Relaxed structures: Ge3N4

The amount of In in Ge3N4 was varied, by putting it in place of one Ge atom in cells of 28 and 14 atoms. In each cell the atoms and the lattice relaxed.

In substituting for Ge in Ge3N4 (I-43d), 8.33% In, relaxed in PBEsol (Quantum ESPRESSO):
{"group": "P-4", "cell": {"a": 6.845, "c": 6.959}, "sites": [["Ge", "1a", 0, 0, 0], ["Ge", "2g", 0, 0.5, 0.743], ["Ge", "4h", 0.112, 0.7488, 0.3692], ["Ge", "4h", 0.2461, 0.3774, 0.1177], ["In", "1d", 0.5, 0.5, 0.5], ["N", "4h", 0.0322, 0.2735, 0.5964], ["N", "4h", 0.0325, 0.2172, 0.1481], ["N", "4h", 0.2248, 0.5267, 0.8944], ["N", "4h", 0.2491, 0.525, 0.3347]]}

In substituting for Ge in Ge3N4 (I-43d), 16.7% In, relaxed in PBEsol (Quantum ESPRESSO):
{"group": "I-4", "cell": {"a": 6.907, "c": 7.093}, "sites": [["Ge", "2b", 0, 0, 0.5], ["Ge", "8g", 0.1116, 0.7536, 0.8736], ["In", "2c", 0, 0.5, 0.25], ["N", "8g", 0.0322, 0.2254, 0.6487], ["N", "8g", 0.0342, 0.2598, 0.0864]]}
